Relaxed structures: Ta2NbC3

A uniaxial stress strained Ta2NbC3 along [001]. Positive strain is tensile. Indices refer to the conventional cell of the ordered crystal (C2/m). On the cubic axes of the simpler crystal in which Nb and Ta aren't told apart, [001] is of the type <211>. The atoms and the rest of the lattice relaxed, so that the only stress is the imposed one.

Ta2NbC3 (C2/m), relaxed in PBE (GPAW):
{"group": "C2/m", "cell": {"a": 16.458, "b": 3.164, "c": 5.484, "beta": 109.46}, "sites": [["C", "4i", 0.0828, 0, 0.7482], ["C", "4i", 0.0831, 0.5, 0.2509], ["C", "4i", 0.2496, 0.5, 0.7466], ["Nb", "4i", 0.1673, 0.5, 0.0001], ["Ta", "2a", 0, 0, 0], ["Ta", "2d", 0, 0.5, 0.5], ["Ta", "4i", 0.1666, 0, 0.5]]}

Ta2NbC3 (C2/m), +0.8% uniaxial strain along [001], relaxed in PBE (GPAW):
{"group": "C2/m", "cell": {"a": 16.428, "b": 3.159, "c": 5.528, "beta": 109.54}, "sites": [["C", "4i", 0.0828, 0, 0.7482], ["C", "4i", 0.083, 0.5, 0.2509], ["C", "4i", 0.2496, 0.5, 0.7465], ["Nb", "4i", 0.1673, 0.5, 0], ["Ta", "2a", 0, 0, 0], ["Ta", "2d", 0, 0.5, 0.5], ["Ta", "4i", 0.1666, 0, 0.5]]}

Ta2NbC3 (C2/m), +1.6% uniaxial strain along [001], relaxed in PBE (GPAW):
{"group": "C2/m", "cell": {"a": 16.4, "b": 3.155, "c": 5.572, "beta": 109.64}, "sites": [["C", "4i", 0.0828, 0, 0.7482], ["C", "4i", 0.083, 0.5, 0.2509], ["C", "4i", 0.2496, 0.5, 0.7464], ["Nb", "4i", 0.1674, 0.5, 0], ["Ta", "2a", 0, 0, 0], ["Ta", "2d", 0, 0.5, 0.5], ["Ta", "4i", 0.1666, 0, 0.5]]}

Ta2NbC3 (C2/m), +2.4% uniaxial strain along [001], relaxed in PBE (GPAW):
{"group": "C2/m", "cell": {"a": 16.372, "b": 3.15, "c": 5.616, "beta": 109.75}, "sites": [["C", "4i", 0.0828, 0, 0.7481], ["C", "4i", 0.083, 0.5, 0.2509], ["C", "4i", 0.2496, 0.5, 0.7462], ["Nb", "4i", 0.1674, 0.5, 0.9999], ["Ta", "2a", 0, 0, 0], ["Ta", "2d", 0, 0.5, 0.5], ["Ta", "4i", 0.1666, 0, 0.5001]]}

Ta2NbC3 (C2/m), +2.4% uniaxial strain along [001], other dimensions held, relaxed in PBE (GPAW):
{"group": "C2/m", "cell": {"a": 16.502, "b": 3.164, "c": 5.616, "beta": 109.89}, "sites": [["C", "4i", 0.0828, 0, 0.748], ["C", "4i", 0.083, 0.5, 0.251], ["C", "4i", 0.2496, 0.5, 0.7461], ["Nb", "4i", 0.1674, 0.5, 0.9999], ["Ta", "2a", 0, 0, 0], ["Ta", "2d", 0, 0.5, 0.5], ["Ta", "4i", 0.1666, 0, 0.5]]}
